BaCaSn2Te4 (P2/m)

This crystal was built from BaSrSn2Se4 (P2/m) by replacing Se by Te, then replacing Sr by Ca.

Method
The geometry is from r2SCAN (our DFT code, 500 eV cutoff) under symmetry constraints. Single-point runs followed with the hybrid HSE06 (VASP). Values from PBEsol (our DFT code) follow a separate relaxation.

Computing times, on virtual CPUs of a shared AMD EPYC server
Method | k-points | One run
r2SCAN (our DFT code) | 4×6×4 | 86 s on 1 CPU
r2SCAN (VASP) | 4×6×4 | not given
PBEsol (our DFT code) | 4×6×4 | 51 s on 1 CPU
r2SCAN+SOC (our DFT code) | 4×6×4 | 3 min on 2 CPUs
mBEEF (VASP) | 4×6×4 | not given
HISS+SOC (our DFT code) | 2×3×2 | 3.4 min on 2 CPUs
HSE06 (VASP) | 2×4×2 | not given
One run is the wall time to compute the 8-atom cell from scratch, at fixed geometry with those k-points, plus any analysis of its bands, orbitals and charges, which differs between methods. Semilocal runs correct the energies, forces and stresses of HSE06 (VASP) for a coarse k-mesh, and a single run's time leaves them out.

Spin-orbit coupling is left out of the properties listed below, though the crystal holds Te. The HSE06 k-mesh is coarse, which can put its gap about 0.1 eV off.

Properties
Property | Method and value
Band gap (eV) | r2SCAN gives 1.30, HSE06 gives 1.52, PBEsol gives 0.96
Formation energy (eV/atom) | r2SCAN gives −1.065, PBEsol gives −0.938
Volume per atom (Å³) | r2SCAN gives 35.71, PBEsol gives 34.17
Bulk modulus (GPa) | PBEsol gives 40
Harmonic-mean electron mass (m_e) | r2SCAN gives 0.229, HSE06 gives 0.216, PBEsol gives 0.191
Harmonic-mean hole mass (m_e) | r2SCAN gives 0.26, HSE06 gives 0.28, PBEsol gives 0.23

In r2SCAN the gap is direct; the valence edge is mainly Te p and Sn s; the conduction edge is mainly Sn p.

Stability
At 0 K, PBEsol finds no imaginary vibration at the zone centre.

Structure
The crystal is monoclinic (P2/m). Its primitive cell in extended XYZ format, in Å:
8
Lattice="8.0554 0 0.0113 0 4.6386 0 -2.67 0 7.6409" pbc="T T T"
Te 0.115 0 5.678
Te 5.27 0 1.974
Te 1.459 2.319 2.025
Te 3.926 2.319 5.627
Ca 4.028 2.319 0.006
Sn -1.335 2.319 3.82
Sn 2.693 0 3.826
Ba 0 0 0

Ba has 6 Te at 3.41 Å; Ca has 6 Te at 3.27 to 3.29 Å; Sn has 6 Te at 3.17 to 3.32 Å.